Trigonal In2Ga2AsSb3 from first principles

The starting structure is that of GaSb (P6_3mc), with 1/2 of the Ga replaced by In and 1/4 of the Sb replaced by As in one ordered arrangement.

How was it computed?
VASP relaxed the cell in r2SCAN, with PBE PAW potentials (Ga_d, As, In_d, Sb), a 520 eV cutoff, Gaussian smearing of 0.1 eV. A copy was also relaxed with PBEsol (VASP) and the machine-learned potential PET-OMat-S.

Computing times, on virtual CPUs of a shared AMD EPYC server
Method | k-points | One run
r2SCAN (VASP) | 10×10×3 | 3.4 min on 4 CPUs
PBEsol (VASP) | 10×10×3 | 2.4 min on 2 CPUs
LAK (VASP) | 10×10×3 | 15 min on 4 CPUs
HSE06 (VASP) | 6×6×2 | 23 min on 16 CPUs
HSE12s (VASP) | 4×4×1 | 2.8 min on 16 CPUs
PET-OMat-S | n/a | under 1 s on 1 CPU
One run is the wall time to compute the 8-atom cell from scratch, at fixed geometry with those k-points, plus any analysis of its bands, orbitals and charges, which differs between methods. Semilocal runs correct the energies, forces and stresses of HSE12s (VASP) for a coarse k-mesh, and a single run's time leaves them out.

The hardness isn't simulated, but is estimated as 0.151 times the shear modulus, by Teter's empirical rule. In tests on known covalent crystals, that was typically within 20% of the measured hardness, and at times 50% off. It leaves out the hardening of real samples by alloying, dopants and other defects.

Where are the atoms?
data_In2Ga2AsSb3
_symmetry_space_group_name_H-M 'P3m1'
_symmetry_Int_Tables_number 156
_cell_length_a 4.399
_cell_length_b 4.399
_cell_length_c 14.565
_cell_angle_alpha 90
_cell_angle_beta 90
_cell_angle_gamma 120
loop_
_atom_site_label
_atom_site_fract_x
_atom_site_fract_y
_atom_site_fract_z
Ga1 0.6667 0.3333 0.247
Ga2 0.3333 0.6667 0.4906
As1 0.3333 0.6667 0.1996
In1 0.3333 0.6667 0.0175
In2 0.6667 0.3333 0.7487
Sb1 0.6667 0.3333 0.4313
Sb2 0.6667 0.3333 0.9418
Sb3 0.3333 0.6667 0.6733

What is known of its stability?
At 0 K, PBEsol finds no imaginary vibration at the zone centre.

What does the calculation predict?
Property | r2SCAN | PBEsol | PET-OMat-S
Formation energy (eV/atom) | −0.202 | −0.065 | −0.106
Volume per atom (Å³) | 30.51 | 30.09 | 31.76
Bulk modulus (GPa) | 49 | 48 | 41
Vickers hardness estimate (GPa) | 3.9 | 3.5 | 2.9

It has no band gap in r2SCAN. It has none in HSE12s either.